Cubic MgPtCuSn from first principles

This crystal was derived from MgPtCuIn (F-43m) by replacing In by Sn.

We optimised the atoms and lattice with plane-wave r2SCAN in our DFT code, keeping the symmetry. For comparison we relaxed it with the hybrid HSE06 (our DFT code), PBEsol (VASP) and PBEsol+SOC (our DFT code).

Computing times, on virtual CPUs of a shared AMD EPYC server
Method | k-points | One run
r2SCAN (our DFT code) | 10×10×10 | 40 s on 1 CPU
r2SCAN (VASP) | 10×10×10 | not given
PBEsol (VASP) | 10×10×10 | not given
PBEsol+SOC (our DFT code) | 10×10×10 | 34 s on 1 CPU
MS2 (GPAW) | 10×10×10 | not given
HSE06 (our DFT code) | 8×8×8 | 44 s on 4 CPUs
RPA@r2SCAN (VASP) | n/a | not given
One run is the wall time to compute the 4-atom cell from scratch, at fixed geometry with those k-points, plus any analysis of its bands, orbitals and charges, which differs between methods. The RPA's time for a cell covers about twenty starts of its program, on the primitive cell and several k-meshes, which count as one run.

A machine-learned potential finds that this structure, once disturbed, distorts and gains at least 15 meV per atom. The Fermi velocity is from interpolated bands, which at times puts it 10 to 20% too low. HSE06 tends to make a metal's bands too wide and its moments too large, so a GGA is often nearer to measurement. The density of states is a broadened average over interpolated bands, and can be 20% or more from the value at the Fermi level itself.

The crystal is cubic, F-43m (No. 216), with a = 6.397 Å. Its sites are Mg 4a (0, 0, 0); Cu 4d (1/4, 1/4, 3/4); Sn 4b (0, 0, 1/2); Pt 4c (1/4, 1/4, 1/4).

Formation energy (eV/atom): r2SCAN gives −0.393, HSE06 gives −0.509, PBEsol gives −0.404, PBEsol+SOC gives −0.369
Volume per atom (Å³): r2SCAN gives 16.36, HSE06 gives 16.48, PBEsol gives 16.19, PBEsol+SOC gives 16.17
Bulk modulus (GPa): HSE06 gives 117, PBEsol gives 123
Density of states at E_F (states/eV per atom): r2SCAN gives 0.24, HSE06 gives 0.21, PBEsol gives 0.26, PBEsol+SOC gives 0.26
Shear modulus (GPa): HSE06 gives 29
Highest phonon at Γ (cm⁻¹): r2SCAN gives 250, HSE06 gives 248, PBEsol gives 253, PBEsol+SOC gives 254
Mean Fermi velocity (10⁵ m/s): r2SCAN gives 11.5, HSE06 gives 13.5, PBEsol gives 10.7, PBEsol+SOC gives 10.2

It has no band gap in r2SCAN. It has none in HSE06 either.

At 0 K, r2SCAN finds no imaginary vibration at the zone centre, though optPBE-vdW in the program VASP finds almost no stiffness against one strain. The RPA's numerical error is about 5 meV per atom in a crystal with a clear gap and 15 in one without, or at times three times that, so it doesn't resolve smaller differences. In RPA@r2SCAN (VASP), at the r2SCAN geometry, this crystal's formation energy from the elements is −0.449 eV/atom.